Zn2Al2Se5 (P-3m1)

This crystal was modelled from Mg2Al2Se5 (P-3m1) by replacing Mg by Zn.

The geometry is from HSE06+D3 (VASP, 450 eV cutoff) under symmetry constraints. Values from r2SCAN+D3(BJ) (our DFT code) and the machine-learned potential SevenNet-l3i5+D3(BJ) follow a separate relaxation.

Computing times, on virtual CPUs of a shared AMD EPYC server
Method | k-points | One run
HSE06+D3 (VASP) | 4×4×1 | not given
r2SCAN+D3(BJ) (our DFT code) | 8×8×2 | 37 s on 1 CPU
r2SCAN (VASP) | 8×8×2 | not given
TM (VASP) | 8×8×2 | not given
HSE12s (VASP) | 4×4×1 | not given
SevenNet-l3i5+D3(BJ) | n/a | under 1 s on 1 CPU
One run is the wall time to compute the 9-atom cell from scratch, at fixed geometry with those k-points, plus any analysis of its bands, orbitals and charges, which differs between methods. Semilocal runs correct the energies, forces and stresses of HSE06+D3 (VASP) for a coarse k-mesh, and a single run's time leaves them out.

A machine-learned potential finds that this structure, once disturbed, distorts and gains at least 7 meV per atom. HSE06+D3 (VASP): In tests on layered crystals, this functional mostly had a layer's own lattice within 1%, but put the layers 2 to 3% too far apart. The HSE06+D3 k-mesh is coarse, which can put its gap about 0.05 eV off.

Band gap (eV): HSE06+D3 gives 1.26, r2SCAN+D3(BJ) gives 0.82
Formation energy (eV/atom): r2SCAN+D3(BJ) gives −0.803, SevenNet-l3i5+D3(BJ) gives −0.657
Volume per atom (Å³): HSE06+D3 gives 22.37, r2SCAN+D3(BJ) gives 22.15, SevenNet-l3i5+D3(BJ) gives 22.20
Bulk modulus (GPa): SevenNet-l3i5+D3(BJ) gives 38
Harmonic-mean electron mass (m_e): r2SCAN+D3(BJ) gives 0.303
Harmonic-mean hole mass (m_e): r2SCAN+D3(BJ) gives 0.59

In HSE06+D3 the gap is indirect. PBEsol+D3(BJ) in our DFT code disagrees on the band gap, giving 0.28 eV. All-electron LDA in the program FLEUR disagrees on the band gap, giving 0.31 eV.

At 0 K, HSE06+D3 finds it unstable, with imaginary vibration at the zone centre (down to 63i cm⁻¹).

The crystal is trigonal (P-3m1). Its primitive cell in extended XYZ format, in Å:
9
Lattice="3.8207 0 0 -1.9103 3.3088 0 0 0 15.9271" pbc="T T T"
Zn 0 2.206 1.549
Zn 1.91 1.103 14.378
Al 0 2.206 10.767
Al 1.91 1.103 5.16
Se 0 0 0
Se 0 2.206 6.231
Se 1.91 1.103 9.696
Se 0 2.206 13.059
Se 1.91 1.103 2.868

Al has 4 Se at 2.29 to 2.45 Å; Zn has 6 Se at 2.57 to 2.70 Å.